Relaxed structures: Fe7Co4Ni3

In Fe7Co4Ni3, every Ni atom was replaced by Mn, Pd or Pt. Each began in the structure of Fe7Co4Ni3, and the atoms and the lattice relaxed within its symmetry.

Fe7Co4Pd3 (P4/mmm), held on the lattice of Fe7Co4Ni3, spin-polarized, relaxed in PBE:
{"group": "P4/mmm", "cell": {"a": 2.697, "c": 22.16}, "sites": [["Co", "2h", 0.5, 0.5, 0.0649], ["Co", "2h", 0.5, 0.5, 0.1933], ["Fe", "1a", 0, 0, 0], ["Fe", "2g", 0, 0, 0.1296], ["Fe", "2g", 0, 0, 0.2597], ["Fe", "2g", 0, 0, 0.4201], ["Pd", "1d", 0.5, 0.5, 0.5], ["Pd", "2h", 0.5, 0.5, 0.3396]]}
